Relaxed structures: Ti2HfNb2C5

One point defect at a time was put into Ti2HfNb2C5: Nb-on-Ti antisite (site 2 of 2); Hf vacancy. The perfect cell has 40 atoms. Its lattice was held, and the atoms relaxed.

Ti2HfNb2C5 (R3m), relaxed in r2SCAN+SOC:
{"group": "R3m", "cell": {"a": 3.155, "c": 38.505}, "sites": [["C", "3a", 0, 0, 0.0992], ["C", "3a", 0, 0, 0.3015], ["C", "3a", 0, 0, 0.4968], ["C", "3a", 0, 0, 0.7018], ["C", "3a", 0, 0, 0.901], ["Hf", "3a", 0, 0, 0.1981], ["Nb", "3a", 0, 0, 0.0017], ["Nb", "3a", 0, 0, 0.6013], ["Ti", "3a", 0, 0, 0.401], ["Ti", "3a", 0, 0, 0.7977]]}

A neutral Nb-on-Ti antisite (site 2 of 2) in Ti2HfNb2C5 (R3m), 40-atom cell, relaxed in r2SCAN:
{"group": "R3m", "cell": {"a": 6.311, "c": 38.51}, "sites": [["C", "3a", 0, 0, 0.0993], ["C", "3a", 0, 0, 0.3013], ["C", "3a", 0, 0, 0.4969], ["C", "3a", 0, 0, 0.7017], ["C", "3a", 0, 0, 0.9009], ["C", "9b", 0.0003, 0.5002, 0.3013], ["C", "9b", 0.0031, 0.5016, 0.7015], ["C", "9b", 0.1667, 0.3335, 0.2343], ["C", "9b", 0.1669, 0.3339, 0.8302], ["C", "9b", 0.1677, 0.3355, 0.4329], ["Hf", "3a", 0, 0, 0.1983], ["Hf", "9b", 0.1668, 0.3335, 0.5315], ["Nb", "3a", 0, 0, 0.0018], ["Nb", "3a", 0, 0, 0.401], ["Nb", "3a", 0, 0, 0.6009], ["Nb", "9b", 0.0001, 0.5, 0.6013], ["Nb", "9b", 0.1673, 0.3346, 0.3346], ["Ti", "3a", 0, 0, 0.7978], ["Ti", "9b", 0.0017, 0.5009, 0.7982], ["Ti", "9b", 0.1668, 0.3337, 0.7343]]}

A neutral Nb-on-Ti antisite (site 2 of 2) in Ti2HfNb2C5 (R3m), 40-atom cell, relaxed in PBEsol:
{"group": "R3m", "cell": {"a": 6.264, "c": 38.219}, "sites": [["C", "3a", 0, 0, 0.0993], ["C", "3a", 0, 0, 0.3014], ["C", "3a", 0, 0, 0.4966], ["C", "3a", 0, 0, 0.7019], ["C", "3a", 0, 0, 0.9009], ["C", "9b", 0.0003, 0.5002, 0.3013], ["C", "9b", 0.0033, 0.5017, 0.7017], ["C", "9b", 0.1667, 0.3334, 0.2343], ["C", "9b", 0.1669, 0.3338, 0.83], ["C", "9b", 0.1679, 0.3358, 0.4329], ["Hf", "3a", 0, 0, 0.1982], ["Hf", "9b", 0.1667, 0.3335, 0.5315], ["Nb", "3a", 0, 0, 0.0018], ["Nb", "3a", 0, 0, 0.4011], ["Nb", "3a", 0, 0, 0.601], ["Nb", "9b", 0, 0.5, 0.6013], ["Nb", "9b", 0.1673, 0.3345, 0.3348], ["Ti", "3a", 0, 0, 0.7978], ["Ti", "9b", 0.0016, 0.5008, 0.7981], ["Ti", "9b", 0.1668, 0.3337, 0.7343]]}

A neutral Nb-on-Ti antisite (site 2 of 2) in Ti2HfNb2C5 (R3m), 40-atom cell, relaxed in r2SCAN+SOC:
{"group": "R3m", "cell": {"a": 6.309, "c": 38.505}, "sites": [["C", "3a", 0, 0, 0.0991], ["C", "3a", 0, 0, 0.2983], ["C", "3a", 0, 0, 0.5031], ["C", "3a", 0, 0, 0.6987], ["C", "3a", 0, 0, 0.9007], ["C", "9b", 0.0001, 0.5001, 0.0991], ["C", "9b", 0.0005, 0.5003, 0.5031], ["C", "9b", 0.0022, 0.5011, 0.9005], ["C", "9b", 0.1668, 0.3337, 0.0321], ["C", "9b", 0.1682, 0.3365, 0.6318], ["Hf", "3a", 0, 0, 0.8017], ["Hf", "9b", 0.0002, 0.5001, 0.8018], ["Nb", "3a", 0, 0, 0.3991], ["Nb", "3a", 0, 0, 0.599], ["Nb", "3a", 0, 0, 0.9982], ["Nb", "9b", 0.0013, 0.5006, 0.9988], ["Nb", "9b", 0.1667, 0.3334, 0.7321], ["Ti", "3a", 0, 0, 0.2022], ["Ti", "9b", 0.0003, 0.5002, 0.5991], ["Ti", "9b", 0.1675, 0.3351, 0.5351]]}

A neutral Hf vacancy in Ti2HfNb2C5 (R3m), 40-atom cell, relaxed in r2SCAN (doubtful: the cell's symmetry or starting geometry may have kept it from a lower structure):
{"group": "R3m", "cell": {"a": 6.311, "c": 38.51}, "sites": [["C", "3a", 0, 0, 0.0997], ["C", "3a", 0, 0, 0.3013], ["C", "3a", 0, 0, 0.4972], ["C", "3a", 0, 0, 0.7016], ["C", "3a", 0, 0, 0.9003], ["C", "9b", 0.0008, 0.5004, 0.0985], ["C", "9b", 0.0008, 0.5004, 0.7016], ["C", "9b", 0.0084, 0.5042, 0.4952], ["C", "9b", 0.1672, 0.3344, 0.635], ["C", "9b", 0.1694, 0.3388, 0.2361], ["Hf", "9b", 0.1675, 0.335, 0.531], ["Nb", "3a", 0, 0, 0.0017], ["Nb", "3a", 0, 0, 0.6011], ["Nb", "9b", 0.0004, 0.5002, 0.0019], ["Nb", "9b", 0.1696, 0.3393, 0.9331], ["Ti", "3a", 0, 0, 0.4021], ["Ti", "3a", 0, 0, 0.7978], ["Ti", "9b", 0.0004, 0.5002, 0.4013], ["Ti", "9b", 0.0079, 0.5039, 0.7993]]}

A neutral Hf vacancy in Ti2HfNb2C5 (R3m), 40-atom cell, relaxed in PBEsol (doubtful: the cell's symmetry or starting geometry may have kept it from a lower structure):
{"group": "R3m", "cell": {"a": 6.264, "c": 38.219}, "sites": [["C", "3a", 0, 0, 0.2018], ["C", "3a", 0, 0, 0.4004], ["C", "3a", 0, 0, 0.5996], ["C", "3a", 0, 0, 0.8014], ["C", "3a", 0, 0, 0.9968], ["C", "9b", 0.0004, 0.5002, 0.5987], ["C", "9b", 0.0005, 0.5003, 0.2019], ["C", "9b", 0.0063, 0.5032, 0.9952], ["C", "9b", 0.167, 0.3339, 0.135], ["C", "9b", 0.1685, 0.3369, 0.7357], ["Hf", "9b", 0.1672, 0.3345, 0.0312], ["Nb", "3a", 0, 0, 0.1013], ["Nb", "3a", 0, 0, 0.5018], ["Nb", "9b", 0.0003, 0.5001, 0.5021], ["Nb", "9b", 0.1691, 0.3382, 0.4332], ["Ti", "3a", 0, 0, 0.2977], ["Ti", "3a", 0, 0, 0.9018], ["Ti", "9b", 0.0064, 0.5032, 0.299], ["Ti", "9b", 0.1667, 0.3335, 0.2346]]}

A neutral Hf vacancy in Ti2HfNb2C5 (R3m), 40-atom cell, relaxed in r2SCAN+SOC (doubtful: the cell's symmetry or starting geometry may have kept it from a lower structure):
{"group": "R3m", "cell": {"a": 6.309, "c": 38.505}, "sites": [["C", "3a", 0, 0, 0.0028], ["C", "3a", 0, 0, 0.1987], ["C", "3a", 0, 0, 0.4003], ["C", "3a", 0, 0, 0.5997], ["C", "3a", 0, 0, 0.7984], ["C", "9b", 0.0011, 0.5006, 0.1983], ["C", "9b", 0.0055, 0.5028, 0.5972], ["C", "9b", 0.1671, 0.3341, 0.7348], ["C", "9b", 0.1671, 0.3341, 0.1317], ["C", "9b", 0.1709, 0.3417, 0.3381], ["Hf", "9b", 0.0016, 0.5008, 0.3023], ["Nb", "3a", 0, 0, 0.4982], ["Nb", "3a", 0, 0, 0.8989], ["Nb", "9b", 0.006, 0.503, 0.9003], ["Nb", "9b", 0.1669, 0.3337, 0.8314], ["Ti", "3a", 0, 0, 0.0979], ["Ti", "3a", 0, 0, 0.7022], ["Ti", "9b", 0.1669, 0.3337, 0.432], ["Ti", "9b", 0.1706, 0.3412, 0.034]]}
